Relaxed structures: RuSb2

In RuSb2, every Ru atom was replaced by Fe or Os. Each began in the structure of RuSb2, and the atoms and the lattice relaxed within its symmetry.

FeSb2 (Pnnm), held on the lattice of RuSb2, spin-polarized, relaxed in PBEsol (VASP):
{"group": "Pnnm", "cell": {"a": 5.956, "b": 6.662, "c": 3.175}, "sites": [["Fe", "2a", 0, 0, 0], ["Sb", "4g", 0.1945, 0.3566, 0]]}
